Relaxed structures: In3N2As

Biaxial strain was applied to In3N2As in the (001) plane. Positive strain is tensile. Indices refer to the conventional cell of the ordered crystal (Imm2). The atoms and the rest of the lattice relaxed, so that the only stress is the imposed one.

In3N2As (Imm2), relaxed in PBEsol (VASP):
{"group": "Imm2", "cell": {"a": 3.735, "b": 11.366, "c": 5.35}, "sites": [["As", "2b", 0, 0.5, 0.7581], ["In", "2a", 0, 0, 0.9256], ["In", "4d", 0, 0.3098, 0.0331], ["N", "4d", 0, 0.173, 0.7501]]}

In3N2As (Imm2), -2% biaxial strain in the (001) plane, relaxed in PBEsol (VASP):
{"group": "Imm2", "cell": {"a": 3.659, "b": 11.139, "c": 5.493}, "sites": [["As", "2b", 0, 0.5, 0.7574], ["In", "2a", 0, 0, 0.9266], ["In", "4d", 0, 0.3094, 0.0327], ["N", "4d", 0, 0.1735, 0.7503]]}

In3N2As (Imm2), -1% biaxial strain in the (001) plane, relaxed in PBEsol (VASP):
{"group": "Imm2", "cell": {"a": 3.696, "b": 11.253, "c": 5.423}, "sites": [["As", "2b", 0, 0.5, 0.2422], ["In", "2a", 0, 0, 0.0739], ["In", "4d", 0, 0.3096, 0.9671], ["N", "4d", 0, 0.1733, 0.2498]]}

In3N2As (Imm2), +1% biaxial strain in the (001) plane, relaxed in PBEsol (VASP):
{"group": "Imm2", "cell": {"a": 3.771, "b": 11.48, "c": 5.278}, "sites": [["As", "2b", 0, 0.5, 0.7586], ["In", "2a", 0, 0, 0.9248], ["In", "4d", 0, 0.31, 0.0333], ["N", "4d", 0, 0.1728, 0.75]]}

In3N2As (Imm2), +2% biaxial strain in the (001) plane, relaxed in PBEsol (VASP):
{"group": "Imm2", "cell": {"a": 3.808, "b": 11.594, "c": 5.205}, "sites": [["As", "2b", 0, 0.5, 0.7591], ["In", "2a", 0, 0, 0.9239], ["In", "4d", 0, 0.3101, 0.0336], ["N", "4d", 0, 0.1725, 0.7499]]}

In3N2As (Imm2), +2% biaxial strain in the (001) plane, other dimensions held, relaxed in PBEsol (VASP):
{"group": "Imm2", "cell": {"a": 3.808, "b": 11.594, "c": 5.351}, "sites": [["As", "2b", 0, 0.5, 0.2424], ["In", "2a", 0, 0, 0.0743], ["In", "4d", 0, 0.31, 0.9672], ["N", "4d", 0, 0.1727, 0.2494]]}
